Relaxed structures: CaNi2

Biaxial strain was applied to CaNi2 in the (001) plane. Positive strain is tensile. The atoms and the rest of the lattice relaxed, so that the only stress is the imposed one.

CaNi2 (Fd-3m), -1.2% biaxial strain in the (001) plane, relaxed in PBE (GPAW):
{"group": "I4_1/amd", "origin": 2, "cell": {"a": 5.031, "c": 7.288}, "sites": [["Ca", "4a", 0, 0.25, 0.875], ["Ni", "8d", 0, 0, 0.5]]}

CaNi2 (Fd-3m), +2.4% biaxial strain in the (001) plane, relaxed in PBE (GPAW):
{"group": "I4_1/amd", "origin": 2, "cell": {"a": 5.214, "c": 7.037}, "sites": [["Ca", "4a", 0, 0.25, 0.875], ["Ni", "8d", 0, 0, 0.5]]}

CaNi2 (Fd-3m), +2.4% biaxial strain in the (001) plane, other dimensions held, relaxed in PBE (GPAW):
{"group": "I4_1/amd", "origin": 2, "cell": {"a": 5.214, "c": 7.201}, "sites": [["Ca", "4a", 0, 0.25, 0.875], ["Ni", "8d", 0, 0, 0.5]]}
